Relaxed structures: Mg2HgZnTe4

One point defect at a time was put into Mg2HgZnTe4: Mg vacancy (site 1 of 2); Te vacancy (next to 1 Hg and 3 Mg); Mg interstitial. The perfect cell has 32 atoms. Its lattice was held, and the atoms relaxed.

Mg2HgZnTe4 (Pm), relaxed in r2SCAN (VASP):
{"group": "Pm", "cell": {"a": 7.834, "b": 4.525, "c": 7.855, "beta": 109.56}, "sites": [["Hg", "1a", 0.2527, 0, 0.7545], ["Mg", "1a", 0.7505, 0, 0.2479], ["Mg", "1b", 0.7526, 0.5, 0.7512], ["Te", "1a", 0.3686, 0, 0.1385], ["Te", "1a", 0.8683, 0, 0.6214], ["Te", "1b", 0.3749, 0.5, 0.6097], ["Te", "1b", 0.885, 0.5, 0.1275], ["Zn", "1b", 0.2474, 0.5, 0.2494]]}

A neutral Mg vacancy (site 1 of 2) in Mg2HgZnTe4 (Pm), 32-atom cell, relaxed in r2SCAN (VASP):
31
Lattice="5.2131 0 7.3945 -7.8339 9.0497 0.01 -7.8339 -9.0497 0.01" pbc="T T T"
Te -9.051 -6.796 0.918
Te -9.051 6.796 0.918
Te -5.297 -4.532 1.044
Te -9.126 -2.136 1.048
Te -5.317 0 1.049
Te -9.126 2.136 1.048
Te -5.297 4.532 1.044
Te -13.039 0 1.081
Zn -6.533 -6.837 1.827
Mg -10.38 -4.48 1.831
Zn -6.632 -2.279 1.826
Mg -2.598 0 1.839
Zn -6.632 2.279 1.826
Mg -10.38 4.48 1.831
Zn -6.533 6.837 1.827
Te -10.484 0 4.301
Te -6.488 -6.778 4.517
Te -6.498 -2.216 4.534
Te -6.498 2.216 4.534
Te -6.488 6.778 4.517
Te -2.662 -4.5 4.609
Te -2.657 0 4.613
Te -2.662 4.5 4.609
Mg -3.845 -6.852 5.507
Mg -3.845 6.852 5.507
Hg -7.83 -4.479 5.605
Hg 0.013 0 5.603
Hg -7.83 4.479 5.605
Mg -3.903 -2.244 5.683
Hg -8.02 0 5.658
Mg -3.903 2.244 5.683

A neutral Mg vacancy (site 1 of 2) in Mg2HgZnTe4 (Pm), 32-atom cell, relaxed in PBEsol (VASP):
31
Lattice="5.1966 0 7.3512 -7.7966 8.9989 0.0013 -7.7966 -8.9989 0.0013" pbc="T T T"
Te -8.976 -6.765 0.901
Te -8.976 6.765 0.901
Te -5.284 -4.497 1.027
Te -5.309 0 1.029
Te -5.284 4.497 1.027
Te -9.115 -2.058 1.093
Te -12.933 0 1.05
Te -9.115 2.058 1.093
Zn -6.473 -6.81 1.807
Mg -10.325 -4.457 1.789
Zn -6.607 -2.261 1.808
Mg -2.593 0 1.819
Zn -6.607 2.261 1.808
Mg -10.325 4.457 1.789
Zn -6.473 6.81 1.807
Te -10.398 0 4.163
Te -6.45 -6.741 4.48
Te -6.478 -2.203 4.501
Te -6.478 2.203 4.501
Te -6.45 6.741 4.48
Te -2.645 -4.461 4.577
Te -2.643 0 4.595
Te -2.645 4.461 4.577
Mg -3.798 -6.838 5.451
Hg -7.795 -4.462 5.55
Hg -7.795 4.462 5.55
Mg -3.798 6.838 5.451
Hg -7.991 0 5.601
Hg 0.017 0 5.55
Mg -3.897 -2.229 5.684
Mg -3.897 2.229 5.684

A neutral Te vacancy (next to 1 Hg and 3 Mg) in Mg2HgZnTe4 (Pm), 32-atom cell, relaxed in r2SCAN (VASP):
31
Lattice="5.2131 0 7.3945 -7.8339 9.0497 0.01 -7.8339 -9.0497 0.01" pbc="T T T"
Te -13.185 0 0.888
Te -8.971 -6.806 1.012
Te -5.271 -4.501 1.046
Te -9.027 -2.296 0.951
Te -9.027 2.296 0.951
Te -5.271 4.501 1.046
Te -8.971 6.806 1.012
Te -5.272 0 1.078
Mg -10.485 0 1.267
Zn -6.405 -6.82 1.895
Mg -2.588 -4.509 1.868
Mg -2.565 0 1.882
Mg -2.588 4.509 1.868
Zn -6.405 6.82 1.895
Zn -6.486 -2.266 1.975
Zn -6.486 2.266 1.975
Te -6.324 -6.849 4.575
Te -2.543 -4.505 4.642
Te -6.676 -2.019 4.602
Te -6.676 2.019 4.602
Te -2.543 4.505 4.642
Te -6.324 6.849 4.575
Te -2.657 0 4.654
Hg -9.45 0 5.262
Mg -4.021 -2.292 5.516
Mg -4.021 2.292 5.516
Mg -3.738 -6.773 5.636
Hg -7.584 -4.474 5.572
Hg 0.002 0 5.637
Hg -7.584 4.474 5.572
Mg -3.738 6.773 5.636

A neutral Te vacancy (next to 1 Hg and 3 Mg) in Mg2HgZnTe4 (Pm), 32-atom cell, relaxed in PBEsol (VASP):
31
Lattice="5.1966 0 7.3512 -7.7966 8.9989 0.0013 -7.7966 -8.9989 0.0013" pbc="T T T"
Te -13.149 0 0.838
Te -8.991 -2.288 0.946
Te -8.991 2.288 0.946
Te -8.908 -6.777 0.979
Te -5.27 -4.467 1.036
Te -5.27 4.467 1.036
Te -8.908 6.777 0.979
Te -5.268 0 1.058
Mg -10.451 0 1.307
Mg -2.585 -4.459 1.842
Mg -2.585 4.459 1.842
Zn -6.384 -6.78 1.889
Mg -2.561 0 1.865
Zn -6.384 6.78 1.889
Zn -6.48 -2.243 1.953
Zn -6.48 2.243 1.953
Te -6.255 -6.804 4.549
Te -6.255 6.804 4.549
Te -2.531 -4.469 4.615
Te -6.712 -1.991 4.575
Te -2.624 0 4.636
Te -6.712 1.991 4.575
Te -2.531 4.469 4.615
Hg -9.23 0 5.214
Hg -7.578 -4.479 5.528
Mg -4.038 -2.265 5.481
Mg -4.038 2.265 5.481
Hg -7.578 4.479 5.528
Mg -3.6 -6.848 5.551
Hg 0.042 0 5.58
Mg -3.6 6.848 5.551

A neutral Mg interstitial in Mg2HgZnTe4 (Pm), 32-atom cell, relaxed in r2SCAN (VASP):
33
Lattice="5.2131 0 7.3945 -7.8339 9.0497 0.01 -7.8339 -9.0497 0.01" pbc="T T T"
Te -9.181 -2.323 0.795
Te -9.181 2.216 0.795
Te -9.079 -6.777 0.853
Te -5.369 -4.525 0.869
Te -13.214 -0.054 0.903
Te -5.494 -0.054 0.897
Te -5.369 4.418 0.869
Te -9.079 6.67 0.853
Zn -6.566 -6.782 1.675
Zn -6.684 -2.308 1.715
Mg -10.518 -0.054 1.681
Mg -2.691 -0.054 1.732
Zn -6.684 2.201 1.715
Mg -10.518 4.468 1.704
Mg -2.684 4.475 1.694
Zn -6.566 6.675 1.675
Te -6.611 -6.825 4.318
Te -6.611 6.718 4.318
Te -2.734 -4.56 4.449
Te -6.574 -2.334 4.372
Te -10.469 -0.054 4.434
Te -6.574 2.227 4.372
Te -2.734 4.453 4.449
Te -2.742 -0.054 4.484
Mg -3.963 -6.81 5.399
Mg -4.002 -2.325 5.416
Mg -0.152 -0.054 5.383
Mg -4.002 2.218 5.416
Hg -7.912 4.467 5.446
Hg -0.078 4.476 5.436
Mg -3.963 6.703 5.399
Hg -7.825 -0.054 5.477
Hg 2.471 -0.054 6.348

A neutral Mg interstitial in Mg2HgZnTe4 (Pm), 32-atom cell, relaxed in PBEsol (VASP):
33
Lattice="5.1966 0 7.3512 -7.7966 8.9989 0.0013 -7.7966 -8.9989 0.0013" pbc="T T T"
Te -9.031 -6.753 0.833
Te -9.12 -2.31 0.801
Te -9.12 2.204 0.801
Te -9.031 6.647 0.833
Te -5.357 -4.502 0.85
Te -13.163 -0.053 0.872
Te -5.463 -0.053 0.891
Te -5.357 4.395 0.85
Zn -6.537 -6.75 1.647
Zn -6.537 6.644 1.647
Zn -6.636 -2.296 1.699
Mg -10.477 -0.053 1.661
Mg -2.684 -0.053 1.723
Zn -6.636 2.19 1.699
Mg -10.475 4.45 1.67
Mg -2.679 4.443 1.669
Te -6.568 -6.791 4.274
Te -6.553 -2.327 4.338
Te -6.553 2.22 4.338
Te -6.568 6.685 4.274
Te -2.695 -4.518 4.416
Te -10.411 -0.053 4.408
Te -2.695 4.411 4.416
Te -2.737 -0.053 4.464
Mg -3.933 -6.756 5.352
Mg -3.993 -2.315 5.391
Hg -7.782 -0.053 5.421
Mg -0.151 -0.053 5.352
Mg -3.993 2.208 5.391
Hg -0.062 4.433 5.396
Hg -7.859 4.459 5.397
Mg -3.933 6.65 5.352
Hg 2.473 -0.053 6.297
